Relaxed structures: CuNbO3

Biaxial strain was applied to CuNbO3 in the (0001) plane. Positive strain is tensile. The atoms and the rest of the lattice relaxed, so that the only stress is the imposed one.

CuNbO3 (R-3c), -2% biaxial strain in the (0001) plane, relaxed in PBE (Quantum ESPRESSO) (doubtful):
{"group": "R-3c", "cell": {"a": 5.106, "c": 14.749}, "sites": [["Cu", "6a", 0, 0, 0.25], ["Nb", "6b", 0, 0, 0], ["O", "18e", 0, 0.3828, 0.25]]}

CuNbO3 (R-3c), -1% biaxial strain in the (0001) plane, relaxed in PBE (Quantum ESPRESSO) (doubtful):
{"group": "R-3c", "cell": {"a": 5.158, "c": 14.557}, "sites": [["Cu", "6a", 0, 0, 0.25], ["Nb", "6b", 0, 0, 0], ["O", "18e", 0, 0.3823, 0.75]]}

CuNbO3 (R-3c), +1% biaxial strain in the (0001) plane, relaxed in PBE (Quantum ESPRESSO) (doubtful):
{"group": "R-3c", "cell": {"a": 5.262, "c": 14.232}, "sites": [["Cu", "6a", 0, 0, 0.25], ["Nb", "6b", 0, 0, 0], ["O", "18e", 0, 0.3824, 0.75]]}

CuNbO3 (R-3c), +2% biaxial strain in the (0001) plane, relaxed in PBE (Quantum ESPRESSO) (doubtful):
{"group": "R-3c", "cell": {"a": 5.314, "c": 14.067}, "sites": [["Cu", "6a", 0, 0, 0.25], ["Nb", "6b", 0, 0, 0], ["O", "18e", 0, 0.3828, 0.25]]}

CuNbO3 (R-3c), +2% biaxial strain in the (0001) plane, other dimensions held, relaxed in PBE (Quantum ESPRESSO) (doubtful):
{"group": "R-3c", "cell": {"a": 5.314, "c": 14.397}, "sites": [["Cu", "6a", 0, 0, 0.25], ["Nb", "6b", 0, 0, 0], ["O", "18e", 0, 0.3846, 0.25]]}
